Computed properties of Sn2PtSSe5 (P3m1)

The starting structure is that of SnSe2 (P-3m1), with 1/6 of the Se replaced by S and 1/3 of the Sn replaced by Pt in one ordered arrangement.

Method
We optimised the atoms and lattice with plane-wave r2SCAN+rVV10 in our DFT code, keeping the symmetry. We then ran the hybrid HSE06 (our DFT code) on the result. For comparison we relaxed it with rVV10 (our DFT code).

Computing times, on virtual CPUs of a shared AMD EPYC server
Method | k-points | One run
r2SCAN+rVV10 (our DFT code) | 8×8×2 | 71 s on 1 CPU
rVV10 (our DFT code) | 8×8×2 | 52 s on 1 CPU
r2SCAN+rVV10+SOC (our DFT code) | 8×8×2 | 68 s on 2 CPUs
B3LYP (VASP) | 5×5×1 | not given
HSE06 (our DFT code) | 5×5×1 | 67 s on 1 CPU
One run is the wall time to compute the 9-atom cell from scratch, at fixed geometry with those k-points, plus any analysis of its bands, orbitals and charges, which differs between methods.

Spin-orbit coupling is left out of the properties listed below, though the crystal holds Pt. The formation energy's elemental references include the S8 molecule.

Properties
Band gap (eV): r2SCAN+rVV10 gives 0.35, HSE06 gives 0.71, rVV10 gives 0.00
Formation energy (eV/atom): r2SCAN+rVV10 gives −0.434, rVV10 gives −0.319
Volume per atom (Å³): r2SCAN+rVV10 gives 24.00, rVV10 gives 24.53
Bulk modulus (GPa): rVV10 gives 41

In r2SCAN+rVV10 the valence edge is mainly Se p and S p; the conduction edge is mainly Se p and Sn s. The hybrid B3LYP in the program VASP disagrees on the band gap, giving 1.14 eV.

Stability
At 0 K, r2SCAN+rVV10 finds no imaginary vibration at the zone centre.

Structure
{"space_group": "P3m1 (No. 156)", "abc_angstrom": [3.757, 3.757, 17.674], "angles": [90, 90, 120], "sites": [["S", "1b", 0.3333, 0.6667, 0.7372], ["Se", "1c", 0.6667, 0.3333, 0.2533], ["Se", "1b", 0.3333, 0.6667, 0.0766], ["Se", "1c", 0.6667, 0.3333, 0.601], ["Se", "1b", 0.3333, 0.6667, 0.4343], ["Se", "1c", 0.6667, 0.3333, 0.8958], ["Sn", "1a", 0, 0, 0.9859], ["Sn", "1a", 0, 0, 0.3436], ["Pt", "1a", 0, 0, 0.6723]]}